Relaxed structures: Ga3Al2PAs4

In Ga3Al2PAs4, every P atom was replaced by N or Sb. Each began in the structure of Ga3Al2PAs4, and the atoms and the lattice relaxed within its symmetry.

Ga3Al2SbAs4 (R3m), relaxed in PBE (VASP):
{"group": "R3m", "cell": {"a": 4.129, "c": 50.59}, "sites": [["Al", "3a", 0, 0, 0.1983], ["Al", "3a", 0, 0, 0.8001], ["As", "3a", 0, 0, 0.0524], ["As", "3a", 0, 0, 0.2474], ["As", "3a", 0, 0, 0.4511], ["As", "3a", 0, 0, 0.8493], ["Ga", "3a", 0, 0, 0.0034], ["Ga", "3a", 0, 0, 0.4017], ["Ga", "3a", 0, 0, 0.5968], ["Sb", "3a", 0, 0, 0.6497]]}
